Crystal record: AuLi2Zn (F-43m)

This crystal was derived from AuCu2Zn (I-4m2) by replacing Cu by Li.

How was it computed?
We optimised the atoms and lattice with plane-wave r2SCAN in our DFT code, keeping the symmetry. For comparison we relaxed it with the hybrid HSE06 (our DFT code).

Computing times, on virtual CPUs of a shared AMD EPYC server
Method | k-points | One run
r2SCAN (our DFT code) | 13×13×13 | 60 s on 1 CPU
LAK (VASP) | 13×13×13 | not given
HSE06 (our DFT code) | 11×11×11 | 50 s on 6 CPUs
HSEsol (our DFT code) | 11×11×11 | 44 s on 6 CPUs
RPA@r2SCAN (VASP) | n/a | not given
One run is the wall time to compute the 4-atom cell from scratch, at fixed geometry with those k-points, plus any analysis of its bands, orbitals and charges, which differs between methods. The RPA's time for a cell covers about twenty starts of its program, on the primitive cell and several k-meshes, which count as one run.

The cell's proportions changed by 42% as it relaxed. The plasma energy is the unscreened one, from the bands' slopes on the Fermi surface, which was sampled on a fine grid of its own, and not on the k-mesh. It is not the plasmon's energy, which is shifted by transitions between bands. Among metals that have been measured, Drude fits to optical data mostly come within 10% of such values for simple and noble metals. They are up to about 40% lower for transition metals and their compounds, and lower still for strongly correlated ones. Spin-orbit coupling can matter with Au: in tests on metals with 5d elements, it lowered the plasma energy by 5% typically and 17% at most. The resistivity is only the part that phonons cause in a perfect, ordered crystal, by the Boltzmann equation with harmonic phonons and no thermal expansion. In tests, half of 74 compounds measured 1.1 to 2 times r2SCAN's value, or 1.2 to 2.1 times PBEsol's, in part from their defects. A quarter measured more, carbides often several times as much, and a few about a third less than was computed. Spin-orbit coupling is left out, and can matter with Au: in tests with Ta, W, Re, Ir and Pt, leaving it out put the resistivity 4 to 36% low. HSE06 tends to make a metal's bands too wide and its moments too large, so a GGA is often nearer to measurement.

Where are the atoms?
The crystal is cubic (F-43m). Its primitive cell in POSCAR format:
AuLi2Zn
1.0
-2.1775 2.1775 3.0795
2.1775 -2.1775 3.0795
2.1775 2.1775 -3.0795
Li Zn Au
2 1 1
Direct
0 0 0
0.25 0.75 0.5
0.75 0.25 0.5
0.5 0.5 0

What does the calculation predict?
Formation energy (eV/atom): r2SCAN gives −0.442, HSE06 gives −0.420
Volume per atom (Å³): r2SCAN gives 14.60, HSE06 gives 14.99
Resistivity from phonons at 300 K (mean over directions), in μΩ cm: r2SCAN gives 9.68
Drude plasma energy (mean over directions), in eV: r2SCAN gives 7.62

It has no band gap in r2SCAN. It has none in HSE06 or HSEsol either.

What is known of its stability?
At 0 K, r2SCAN finds no imaginary vibration in a supercell of 256 atoms. The RPA's numerical error is about 5 meV per atom in a crystal with a clear gap and 15 in one without, or at times three times that, so it doesn't resolve smaller differences. In RPA@r2SCAN (VASP), at the r2SCAN geometry, this crystal's formation energy from the elements is −0.390 eV/atom.